Relaxed structures: GeSi2N4

In GeSi2N4, every Ge atom was replaced by C, Zr or Hf. Each began in the structure of GeSi2N4, and the atoms and the lattice relaxed within its symmetry.

HfSi2N4 (P21/m), unstable to distortion according to a learned potential, relaxed in PBEsol:
{"group": "P2_1/m", "cell": {"a": 7.848, "b": 3.052, "c": 7.906, "beta": 115.12}, "sites": [["Hf", "2e", 0.1593, 0.75, 0.4314], ["N", "2e", 0.0223, 0.75, 0.6674], ["N", "2e", 0.2916, 0.25, 0.9707], ["N", "2e", 0.3201, 0.75, 0.2819], ["N", "2e", 0.3675, 0.75, 0.7009], ["Si", "2e", 0.253, 0.75, 0.8441], ["Si", "2e", 0.3905, 0.25, 0.2161]]}
